Relaxed structures: HfVGa4

In HfVGa4, every V atom was replaced by Ti, Cr, Nb or Ta. Each began in the structure of HfVGa4, and the atoms and the lattice relaxed within its symmetry.

HfNbGa4 (Pmmm), held on the lattice of HfVGa4, relaxed in PBE (GPAW):
{"group": "Pmmm", "cell": {"a": 2.857, "b": 4.06, "c": 8.657}, "sites": [["Ga", "2s", 0.5, 0, 0.3286], ["Ga", "2t", 0.5, 0.5, 0.1571], ["Hf", "1g", 0, 0.5, 0.5], ["Nb", "1a", 0, 0, 0]]}
